Computed properties of LaCu2Si (R-3m)

This crystal was built from LaNi2Si (R-3m) by replacing Ni by Cu.

PBEsol: plane-wave DFT (Quantum ESPRESSO), gave the structure
PET-OMat-S: machine-learned potential, relaxed for itself
PW91: plane-wave DFT (VASP), relaxed for itself

Computing times, on virtual CPUs of a shared server
Method | k-points | One run
PBEsol (Quantum ESPRESSO) | 11×11×11 | 85 s on 8 CPUs
PW91 (VASP) | 11×11×11 | not given
SCAN (VASP) | 11×11×11 | not given
PET-OMat-S | n/a | under 1 s on 1 CPU
One run is the wall time to compute the 4-atom cell from scratch, at fixed geometry with those k-points, plus any analysis of its bands, orbitals and charges, which differs between methods.

The density of states is a broadened average over interpolated bands, and can be 20% or more from the value at the Fermi level itself. The Fermi velocity is from interpolated bands, which at times puts it 10 to 20% too low.

The crystal is trigonal (R-3m). Its primitive cell in JSON:
{"lattice_angstrom": [[-2.031, 3.5178, 0.0], [2.031, 3.5178, 0.0], [-2.031, -1.1726, -5.0234]], "species": ["Si", "Cu", "Cu", "La"], "fractional": [[0.5, 0.0, 0.5], [0.1999, 0.6002, 0.4002], [0.8001, 0.3998, 0.5998], [0.0, 0.0, 0.0]]}

Property | PBEsol | PET-OMat-S | PW91
Formation energy (eV/atom) | −0.419 | −0.392 | −0.392
Volume per atom (Å³) | 17.95 | 18.58 | 18.83
Bulk modulus (GPa) | n/a | 85 | n/a
Density of states at E_F (states/eV per atom) | 0.57 | n/a | 0.59
Mean Fermi velocity (10⁵ m/s) | 4.7 | n/a | 4.6

It has no band gap in PBEsol.

At 0 K, PET-OMat-S finds no imaginary vibration in a supercell of 32 atoms.